Relaxed structures: WAl8

Biaxial strain was applied to WAl8 in the (001) plane. Positive strain is tensile. The atoms and the rest of the lattice relaxed, so that the only stress is the imposed one.

WAl8 (I4/mmm), unstable to distortion according to a learned potential, relaxed in r2SCAN (our DFT code):
{"group": "I4/mmm", "cell": {"a": 8.693, "c": 3.721}, "sites": [["Al", "8h", 0.1615, 0.1615, 0.5], ["Al", "8i", 0, 0.3257, 0], ["W", "2a", 0, 0, 0]]}

WAl8 (I4/mmm), unstable to distortion according to a learned potential, relaxed in LDA (GPAW):
{"group": "I4/mmm", "cell": {"a": 8.651, "c": 3.7}, "sites": [["Al", "8h", 0.161, 0.161, 0.5], ["Al", "8i", 0, 0.3253, 0], ["W", "2a", 0, 0, 0]]}

WAl8 (I4/mmm), unstable to distortion according to a learned potential, relaxed in r2SCAN+rVV10 (our DFT code):
{"group": "I4/mmm", "cell": {"a": 8.681, "c": 3.715}, "sites": [["Al", "8h", 0.1616, 0.1616, 0.5], ["Al", "8i", 0, 0.3258, 0], ["W", "2a", 0, 0, 0]]}

WAl8 (I4/mmm), -1% biaxial strain in the (001) plane, relaxed in r2SCAN (our DFT code):
{"group": "I4/mmm", "cell": {"a": 8.606, "c": 3.751}, "sites": [["Al", "8h", 0.162, 0.162, 0.5], ["Al", "8i", 0, 0.3262, 0], ["W", "2a", 0, 0, 0]]}

WAl8 (I4/mmm), -1% biaxial strain in the (001) plane, relaxed in PBEsol (VASP):
{"group": "I4/mmm", "cell": {"a": 8.625, "c": 3.759}, "sites": [["Al", "8h", 0.1615, 0.1615, 0.5], ["Al", "8i", 0, 0.3257, 0], ["W", "2a", 0, 0, 0]]}

WAl8 (I4/mmm), -1% biaxial strain in the (001) plane, relaxed in LDA (GPAW):
{"group": "I4/mmm", "cell": {"a": 8.565, "c": 3.73}, "sites": [["Al", "8h", 0.1614, 0.1614, 0.5], ["Al", "8i", 0, 0.3257, 0], ["W", "2a", 0, 0, 0]]}

WAl8 (I4/mmm), -1% biaxial strain in the (001) plane, relaxed in r2SCAN+rVV10 (our DFT code):
{"group": "I4/mmm", "cell": {"a": 8.595, "c": 3.746}, "sites": [["Al", "8h", 0.162, 0.162, 0.5], ["Al", "8i", 0, 0.3263, 0], ["W", "2a", 0, 0, 0]]}

WAl8 (I4/mmm), -1% biaxial strain in the (001) plane, relaxed in HSE06 (our DFT code):
{"group": "I4/mmm", "cell": {"a": 8.649, "c": 3.754}, "sites": [["Al", "8h", 0.1607, 0.1607, 0.5], ["Al", "8i", 0, 0.3243, 0], ["W", "2a", 0, 0, 0]]}

WAl8 (I4/mmm), +1% biaxial strain in the (001) plane, relaxed in r2SCAN (our DFT code):
{"group": "I4/mmm", "cell": {"a": 8.78, "c": 3.685}, "sites": [["Al", "8h", 0.1612, 0.1612, 0.5], ["Al", "8i", 0, 0.3256, 0], ["W", "2a", 0, 0, 0]]}

WAl8 (I4/mmm), +1% biaxial strain in the (001) plane, relaxed in PBEsol (VASP):
{"group": "I4/mmm", "cell": {"a": 8.799, "c": 3.693}, "sites": [["Al", "8h", 0.1608, 0.1608, 0.5], ["Al", "8i", 0, 0.3252, 0], ["W", "2a", 0, 0, 0]]}

WAl8 (I4/mmm), +1% biaxial strain in the (001) plane, relaxed in LDA (GPAW):
{"group": "I4/mmm", "cell": {"a": 8.738, "c": 3.665}, "sites": [["Al", "8h", 0.1607, 0.1607, 0.5], ["Al", "8i", 0, 0.3252, 0], ["W", "2a", 0, 0, 0]]}

WAl8 (I4/mmm), +1% biaxial strain in the (001) plane, relaxed in r2SCAN+rVV10 (our DFT code):
{"group": "I4/mmm", "cell": {"a": 8.769, "c": 3.679}, "sites": [["Al", "8h", 0.1613, 0.1613, 0.5], ["Al", "8i", 0, 0.3257, 0], ["W", "2a", 0, 0, 0]]}

WAl8 (I4/mmm), +1% biaxial strain in the (001) plane, relaxed in HSE06 (our DFT code):
{"group": "I4/mmm", "cell": {"a": 8.824, "c": 3.697}, "sites": [["Al", "8h", 0.1599, 0.1599, 0.5], ["Al", "8i", 0, 0.3239, 0], ["W", "2a", 0, 0, 0]]}

WAl8 (I4/mmm), +2% biaxial strain in the (001) plane, relaxed in r2SCAN (our DFT code):
{"group": "I4/mmm", "cell": {"a": 8.867, "c": 3.642}, "sites": [["Al", "8h", 0.1609, 0.1609, 0.5], ["Al", "8i", 0, 0.3257, 0], ["W", "2a", 0, 0, 0]]}

WAl8 (I4/mmm), +2% biaxial strain in the (001) plane, relaxed in PBEsol (VASP):
{"group": "I4/mmm", "cell": {"a": 8.886, "c": 3.65}, "sites": [["Al", "8h", 0.1605, 0.1605, 0.5], ["Al", "8i", 0, 0.3253, 0], ["W", "2a", 0, 0, 0]]}

WAl8 (I4/mmm), +2% biaxial strain in the (001) plane, relaxed in LDA (GPAW):
{"group": "I4/mmm", "cell": {"a": 8.825, "c": 3.623}, "sites": [["Al", "8h", 0.1604, 0.1604, 0.5], ["Al", "8i", 0, 0.3252, 0], ["W", "2a", 0, 0, 0]]}

WAl8 (I4/mmm), +2% biaxial strain in the (001) plane, relaxed in r2SCAN+rVV10 (our DFT code):
{"group": "I4/mmm", "cell": {"a": 8.855, "c": 3.635}, "sites": [["Al", "8h", 0.161, 0.161, 0.5], ["Al", "8i", 0, 0.3258, 0], ["W", "2a", 0, 0, 0]]}

WAl8 (I4/mmm), +2% biaxial strain in the (001) plane, relaxed in HSE06 (our DFT code):
{"group": "I4/mmm", "cell": {"a": 8.911, "c": 3.651}, "sites": [["Al", "8h", 0.1596, 0.1596, 0.5], ["Al", "8i", 0, 0.3242, 0], ["W", "2a", 0, 0, 0]]}

WAl8 (I4/mmm), +2% biaxial strain in the (001) plane, other dimensions held, relaxed in r2SCAN (our DFT code):
{"group": "I4/mmm", "cell": {"a": 8.867, "c": 3.721}, "sites": [["Al", "8h", 0.1604, 0.1604, 0.5], ["Al", "8i", 0, 0.3246, 0], ["W", "2a", 0, 0, 0]]}

WAl8 (I4/mmm), +2% biaxial strain in the (001) plane, other dimensions held, relaxed in PBEsol (VASP):
{"group": "I4/mmm", "cell": {"a": 8.886, "c": 3.729}, "sites": [["Al", "8h", 0.1599, 0.1599, 0.5], ["Al", "8i", 0, 0.3242, 0], ["W", "2a", 0, 0, 0]]}

WAl8 (I4/mmm), +2% biaxial strain in the (001) plane, other dimensions held, relaxed in LDA (GPAW):
{"group": "I4/mmm", "cell": {"a": 8.825, "c": 3.699}, "sites": [["Al", "8h", 0.1598, 0.1598, 0.5], ["Al", "8i", 0, 0.3242, 0], ["W", "2a", 0, 0, 0]]}

WAl8 (I4/mmm), +2% biaxial strain in the (001) plane, other dimensions held, relaxed in r2SCAN+rVV10 (our DFT code):
{"group": "I4/mmm", "cell": {"a": 8.855, "c": 3.715}, "sites": [["Al", "8h", 0.1605, 0.1605, 0.5], ["Al", "8i", 0, 0.3248, 0], ["W", "2a", 0, 0, 0]]}

WAl8 (I4/mmm), +2% biaxial strain in the (001) plane, other dimensions held, relaxed in HSE06 (our DFT code):
{"group": "I4/mmm", "cell": {"a": 8.911, "c": 3.731}, "sites": [["Al", "8h", 0.159, 0.159, 0.5], ["Al", "8i", 0, 0.3229, 0], ["W", "2a", 0, 0, 0]]}
